Trigonal Cd4MgSe5 from first principles

Cd4MgSe5 was built from Ca4MgSe5 (R-3m) by replacing Ca by Cd.

How was it computed?
The geometry is from HSE06 (our DFT code, 420 eV cutoff) under symmetry constraints. Values from r2SCAN (our DFT code) and the machine-learned potential SevenNet-l3i5 follow a separate relaxation.

Computing times, on virtual CPUs of a shared AMD EPYC server
Method | k-points | One run
HSE06 (our DFT code) | 9×9×9 | 2.2 min on 16 CPUs
r2SCAN (our DFT code) | 9×9×9 | 1.8 min on 2 CPUs
mBEEF (VASP) | 9×9×9 | not given
SevenNet-l3i5 | n/a | under 1 s on 1 CPU
One run is the wall time to compute the 10-atom cell from scratch, at fixed geometry with those k-points, plus any analysis of its bands, orbitals and charges, which differs between methods.

What does the calculation predict?
Property | HSE06 | r2SCAN | SevenNet-l3i5
Band gap (eV) | 0.68 | 0.36 | n/a
Formation energy (eV/atom) | −0.765 | −0.812 | −0.618
Volume per atom (Å³) | 22.50 | 22.51 | 23.22
Bulk modulus (GPa) | n/a | n/a | 64
Shear modulus (GPa) | n/a | n/a | 28
Debye temperature from elasticity (K) | n/a | n/a | 246

In HSE06 the gap is indirect. Local-orbital PBEsol in the program SIESTA disagrees on the band gap, giving 0.00 eV. OptB86b-vdW in the program VASP disagrees on the band gap, giving 0.00 eV.

What is known of its stability?
At 0 K, PBEsol in our DFT code finds it unstable, with imaginary vibration at the zone centre (down to 36i cm⁻¹).

Where are the atoms?
The crystal is trigonal (R-3m). Its primitive cell in fractional coordinates:
a, b, c = 3.992, 3.992, 16.466 Å; α, β, γ = 90°, 96.96°, 120°
Mg 0 0 0
Cd 0.4009 0.2004 0.6013
Cd 0.5991 0.7996 0.3987
Cd 0.7974 0.3987 0.1962
Cd 0.2026 0.6013 0.8038
Se 0 0.5 0.5
Se 0.1982 0.0991 0.2973
Se 0.8018 0.9009 0.7027
Se 0.604 0.302 0.9059
Se 0.396 0.698 0.0941